Relaxed structures: Sr2Cu4AsSb3

One point defect at a time was put into Sr2Cu4AsSb3: Sb-on-Cu antisite (site 2 of 3); Cu vacancy (site 3 of 3); As-on-Sb antisite (4-fold site). The perfect cell has 30 atoms. Its lattice was held, and the atoms relaxed.

Sr2Cu4AsSb3 (P-4m2), relaxed in r2SCAN:
{"group": "P-4m2", "cell": {"a": 4.496, "c": 10.627}, "sites": [["As", "1d", 0, 0, 0.5], ["Cu", "1a", 0, 0, 0], ["Cu", "1b", 0.5, 0.5, 0], ["Cu", "2g", 0, 0.5, 0.376], ["Sb", "1c", 0.5, 0.5, 0.5], ["Sb", "2g", 0, 0.5, 0.1328], ["Sr", "2g", 0, 0.5, 0.7518]]}

Sr2Cu4AsSb3 (P-4m2), relaxed in PBEsol:
{"group": "P-4m2", "cell": {"a": 4.45, "c": 10.517}, "sites": [["As", "1d", 0, 0, 0.5], ["Cu", "1a", 0, 0, 0], ["Cu", "1b", 0.5, 0.5, 0], ["Cu", "2g", 0, 0.5, 0.3751], ["Sb", "1c", 0.5, 0.5, 0.5], ["Sb", "2g", 0, 0.5, 0.1324], ["Sr", "2g", 0, 0.5, 0.7523]]}

A neutral Sb-on-Cu antisite (site 2 of 3) in Sr2Cu4AsSb3 (P-4m2), 30-atom cell, relaxed in r2SCAN:
{"group": "C222", "cell": {"a": 6.358, "b": 19.075, "c": 10.627}, "sites": [["As", "2d", 0, 0, 0.5], ["As", "4h", 0, 0.3338, 0.5], ["Cu", "2a", 0, 0, 0], ["Cu", "4g", 0, 0.1808, 0], ["Cu", "4g", 0, 0.3284, 0], ["Cu", "4k", 0.25, 0.25, 0.3819], ["Cu", "8l", 0.2482, 0.0825, 0.6222], ["Sb", "2b", 0, 0.5, 0], ["Sb", "2c", 0, 0.5, 0.5], ["Sb", "4h", 0, 0.1657, 0.5], ["Sb", "4k", 0.25, 0.25, 0.1426], ["Sb", "8l", 0.2196, 0.0938, 0.862], ["Sr", "4k", 0.25, 0.25, 0.7405], ["Sr", "8l", 0.2407, 0.4155, 0.2566]]}

A neutral Sb-on-Cu antisite (site 2 of 3) in Sr2Cu4AsSb3 (P-4m2), 30-atom cell, relaxed in PBEsol:
{"group": "C222", "cell": {"a": 6.293, "b": 18.88, "c": 10.517}, "sites": [["As", "2d", 0, 0, 0.5], ["As", "4h", 0, 0.334, 0.5], ["Cu", "2a", 0, 0, 0], ["Cu", "4g", 0, 0.1818, 0], ["Cu", "4g", 0, 0.3293, 0], ["Cu", "4k", 0.25, 0.25, 0.382], ["Cu", "8l", 0.2489, 0.0824, 0.6236], ["Sb", "2b", 0, 0.5, 0], ["Sb", "2c", 0, 0.5, 0.5], ["Sb", "4h", 0, 0.1653, 0.5], ["Sb", "4k", 0.25, 0.25, 0.1433], ["Sb", "8l", 0.2172, 0.0945, 0.8629], ["Sr", "4k", 0.25, 0.25, 0.7405], ["Sr", "8l", 0.2398, 0.4159, 0.2552]]}

A neutral Cu vacancy (site 3 of 3) in Sr2Cu4AsSb3 (P-4m2), 30-atom cell, relaxed in r2SCAN:
29
Lattice="4.4959 4.4959 0 -4.4959 8.9918 0 0 0 10.6274" pbc="T T T"
Cu 2.268 6.778 0.002
Cu 0 8.992 0.008
Cu -2.268 11.206 0.002
Sb -2.256 4.513 1.428
Sb 2.248 4.496 1.378
Sb -2.24 8.975 1.428
Sr 0 2.248 2.585
Sr 0.027 6.736 2.683
Sr -0.027 11.247 2.683
Cu 2.248 4.496 3.976
Cu -2.242 9.02 4.025
Cu 2.242 8.964 4.025
As 0.061 4.601 5.276
Sb -2.248 6.744 5.319
As 0 8.992 5.299
As -0.061 13.382 5.276
Sb 2.088 2.273 5.377
Sb 2.408 6.718 5.377
Cu 0.053 6.782 6.599
Cu -0.053 11.202 6.599
Sr -2.221 4.493 7.964
Sr 2.248 4.496 7.99
Sr -2.275 8.995 7.964
Sb 0 2.248 9.199
Sb 0.006 6.754 9.216
Sb -0.006 11.23 9.216
Cu -0.027 4.481 10.625
Cu -2.248 6.744 10.626
Cu -4.469 9.007 10.625

A neutral Cu vacancy (site 3 of 3) in Sr2Cu4AsSb3 (P-4m2), 30-atom cell, relaxed in PBEsol:
29
Lattice="4.45 4.45 0 -4.45 8.9 0 0 0 10.5172" pbc="T T T"
Cu -2.225 6.675 0.003
Cu 0 8.9 0.014
Sb 2.225 4.45 1.345
Sb -2.228 4.462 1.409
Sb -2.222 8.888 1.409
Sr 0 2.225 2.576
Sr 0.029 6.665 2.647
Sr -0.029 11.135 2.647
Cu 2.225 4.45 3.924
Cu -2.219 8.929 3.98
Cu 2.219 8.871 3.98
As 0.054 4.535 5.232
As -0.054 13.265 5.232
Sb 2.045 2.246 5.344
Sb -2.225 6.675 5.271
Sb 2.405 6.654 5.344
As 0 8.9 5.251
Cu 0.059 6.705 6.554
Cu -0.059 11.096 6.554
Sr -2.227 4.472 7.901
Sr 2.225 4.45 7.911
Sr -2.223 8.878 7.901
Sb 0 2.225 8.966
Sb 0.027 6.662 9.153
Sb -0.027 11.138 9.153
Cu 0.031 0.096 10.498
Cu 2.123 2.189 10.501
Cu -0.031 4.354 10.498
Cu 2.327 6.711 10.501

A neutral As-on-Sb antisite (4-fold site) in Sr2Cu4AsSb3 (P-4m2), 30-atom cell, relaxed in r2SCAN:
{"group": "C222", "cell": {"a": 6.358, "b": 19.075, "c": 10.627}, "sites": [["As", "2c", 0, 0.5, 0.5], ["As", "2d", 0, 0, 0.5], ["As", "4h", 0, 0.3328, 0.5], ["Cu", "2a", 0, 0, 0], ["Cu", "2b", 0, 0.5, 0], ["Cu", "4g", 0, 0.1643, 0], ["Cu", "4g", 0, 0.3357, 0], ["Cu", "4k", 0.25, 0.25, 0.3756], ["Cu", "8l", 0.2378, 0.4204, 0.6163], ["Sb", "4h", 0, 0.1659, 0.5], ["Sb", "4k", 0.25, 0.25, 0.1309], ["Sb", "8l", 0.2498, 0.4175, 0.8639], ["Sr", "4k", 0.25, 0.25, 0.7516], ["Sr", "8l", 0.2481, 0.4174, 0.2544]]}

A neutral As-on-Sb antisite (4-fold site) in Sr2Cu4AsSb3 (P-4m2), 30-atom cell, relaxed in PBEsol:
{"group": "C222", "cell": {"a": 6.293, "b": 18.88, "c": 10.517}, "sites": [["As", "2c", 0, 0.5, 0.5], ["As", "2d", 0, 0, 0.5], ["As", "4h", 0, 0.3333, 0.5], ["Cu", "2a", 0, 0, 0], ["Cu", "2b", 0, 0.5, 0], ["Cu", "4g", 0, 0.1643, 0], ["Cu", "4g", 0, 0.3357, 0], ["Cu", "4k", 0.25, 0.25, 0.3747], ["Cu", "8l", 0.2383, 0.4204, 0.6177], ["Sb", "4h", 0, 0.1659, 0.5], ["Sb", "4k", 0.25, 0.25, 0.1304], ["Sb", "8l", 0.25, 0.0825, 0.8642], ["Sr", "4k", 0.25, 0.25, 0.7519], ["Sr", "8l", 0.2481, 0.4173, 0.2536]]}
